Relaxed structures: MgSc2Zr

In MgSc2Zr, every Mg atom was replaced by Zn, Cd or Hg. Each began in the structure of MgSc2Zr, and the atoms and the lattice relaxed within its symmetry.

MgSc2Zr (P4/mmm), relaxed in r2SCAN (VASP):
{"group": "P4/mmm", "cell": {"a": 3.289, "c": 8.802}, "sites": [["Mg", "1c", 0.5, 0.5, 0], ["Sc", "2g", 0, 0, 0.2532], ["Zr", "1d", 0.5, 0.5, 0.5]]}

MgSc2Zr (P4/mmm), relaxed in PBEsol (GPAW):
{"group": "P4/mmm", "cell": {"a": 3.225, "c": 8.766}, "sites": [["Mg", "1c", 0.5, 0.5, 0], ["Sc", "2g", 0, 0, 0.2563], ["Zr", "1d", 0.5, 0.5, 0.5]]}

MgSc2Zr (P4/mmm), relaxed in BEEF-vdW (VASP):
{"group": "P4/mmm", "cell": {"a": 3.266, "c": 8.868}, "sites": [["Mg", "1c", 0.5, 0.5, 0], ["Sc", "2g", 0, 0, 0.2549], ["Zr", "1d", 0.5, 0.5, 0.5]]}

ZnSc2Zr (P4/mmm), relaxed in BEEF-vdW (VASP):
{"group": "P4/mmm", "cell": {"a": 3.245, "c": 8.104}, "sites": [["Sc", "2g", 0, 0, 0.2259], ["Zn", "1c", 0.5, 0.5, 0], ["Zr", "1d", 0.5, 0.5, 0.5]]}

CdSc2Zr (P4/mmm), relaxed in PBEsol (GPAW):
{"group": "P4/mmm", "cell": {"a": 3.235, "c": 8.341}, "sites": [["Cd", "1c", 0.5, 0.5, 0], ["Sc", "2g", 0, 0, 0.2426], ["Zr", "1d", 0.5, 0.5, 0.5]]}

CdSc2Zr (P4/mmm), relaxed in BEEF-vdW (VASP):
{"group": "P4/mmm", "cell": {"a": 3.281, "c": 8.588}, "sites": [["Cd", "1c", 0.5, 0.5, 0], ["Sc", "2g", 0, 0, 0.2476], ["Zr", "1d", 0.5, 0.5, 0.5]]}

HgSc2Zr (P4/mmm), relaxed in PBEsol (GPAW):
{"group": "P4/mmm", "cell": {"a": 3.263, "c": 8.169}, "sites": [["Hg", "1c", 0.5, 0.5, 0], ["Sc", "2g", 0, 0, 0.2389], ["Zr", "1d", 0.5, 0.5, 0.5]]}

HgSc2Zr (P4/mmm), relaxed in BEEF-vdW (VASP):
{"group": "P4/mmm", "cell": {"a": 3.311, "c": 8.387}, "sites": [["Hg", "1c", 0.5, 0.5, 0], ["Sc", "2g", 0, 0, 0.2434], ["Zr", "1d", 0.5, 0.5, 0.5]]}

HgSc2Zr (P4/mmm), held on the lattice of MgSc2Zr, relaxed in r2SCAN (VASP):
{"group": "P4/mmm", "cell": {"a": 3.289, "c": 8.802}, "sites": [["Hg", "1c", 0.5, 0.5, 0], ["Sc", "2g", 0, 0, 0.2372], ["Zr", "1d", 0.5, 0.5, 0.5]]}

HgSc2Zr (P4/mmm), held on the lattice of MgSc2Zr, relaxed in PBEsol (GPAW):
{"group": "P4/mmm", "cell": {"a": 3.223, "c": 8.776}, "sites": [["Hg", "1c", 0.5, 0.5, 0], ["Sc", "2g", 0, 0, 0.2408], ["Zr", "1d", 0.5, 0.5, 0.5]]}

HgSc2Zr (P4/mmm), held on the lattice of MgSc2Zr, relaxed in BEEF-vdW (VASP):
{"group": "P4/mmm", "cell": {"a": 3.265, "c": 8.869}, "sites": [["Hg", "1c", 0.5, 0.5, 0], ["Sc", "2g", 0, 0, 0.2458], ["Zr", "1d", 0.5, 0.5, 0.5]]}
